Relaxed structures: Co

Films of Co with (111) faces were cut to different thicknesses. Each has the bulk's composition, and bare surfaces. The in-plane lattice was held at the bulk's, and all atoms relaxed.

The (111) surface of Co (Fm-3m), 8.1 Å film, spin-polarized, relaxed in PBE (GPAW):
4
Lattice="2.4955 0 0 -1.2478 2.1612 0 0 0 19.1041" pbc="T T F"
Co 1.248 0.72 6.541
Co 0 1.441 8.505
Co 0 0 10.599
Co 1.248 0.72 12.563
